RuAsSe (P21)

The starting structure is a calculated one from the Open Quantum Materials Database.

Method
The geometry is from r2SCAN (our DFT code, 500 eV cutoff) under symmetry constraints. Single-point runs followed with the hybrid HSE06 (our DFT code). Values from PBEsol (our DFT code) and the machine-learned potential PET-OMat-S follow a separate relaxation.

Computing times, on virtual CPUs of a shared AMD EPYC server
Method | k-points | One run
r2SCAN (our DFT code) | 5×5×5 | 2.6 min on 1 CPU
r2SCAN (VASP) | 5×5×5 | not given
PBEsol (our DFT code) | 5×5×5 | 2.7 min on 1 CPU
mTASK (VASP) | 5×5×5 | not given
r2SCAN+rVV10 (our DFT code) | 5×5×5 | 90 s on 1 CPU
HSE06 (our DFT code) | 3×3×3 | 1.7 min on 2 CPUs
HSE06 (VASP) | 3×3×3 | not given
PET-OMat-S | n/a | under 1 s on 1 CPU
One run is the wall time to compute the 12-atom cell from scratch, at fixed geometry with those k-points, plus any analysis of its bands, orbitals and charges, which differs between methods. Semilocal runs correct the energies, forces and stresses of HSE06 (our DFT code) and HSE06 (VASP) for a coarse k-mesh, and a single run's time leaves them out.

The HSE06 k-mesh is coarse, which can put its gap about 0.1 eV off.

Structure
The crystal is monoclinic, P21 (No. 4), with a = 6.120 Å, b = 6.089 Å, c = 6.200 Å, β = 113.0°. Its sites are As 2a (0.155, 0.640, 0.074), 2a (0.350, 0.134, 0.376); Se 2a (0.160, 0.876, 0.567), 2a (0.346, 0.381, 0.880); Ru 2a (0.224, 0.501, 0.457), 2a (0.775, 0.499, 0.041).

Stability
At 0 K, PBEsol finds no imaginary vibration at the zone centre.

Properties
Band gap (eV): r2SCAN gives 1.05, HSE06 gives 1.69, PBEsol gives 0.81
Formation energy (eV/atom): r2SCAN gives −0.517, PBEsol gives −0.474, PET-OMat-S gives −0.411
Volume per atom (Å³): r2SCAN gives 17.73, PBEsol gives 17.33, PET-OMat-S gives 18.08
Bulk modulus (GPa): PBEsol gives 154, PET-OMat-S gives 134
Harmonic-mean electron mass (m_e): PBEsol gives 0.661
Harmonic-mean hole mass (m_e): r2SCAN gives 0.88, HSE06 gives 0.87, PBEsol gives 0.78
Shear modulus (GPa): PBEsol gives 98, PET-OMat-S gives 85
Debye temperature from elasticity (K): PBEsol gives 442, PET-OMat-S gives 415

In r2SCAN the gap is indirect; the conduction edge is mainly Ru d. mTASK in the program VASP disagrees on the harmonic-mean electron mass, giving 1.683 m_e.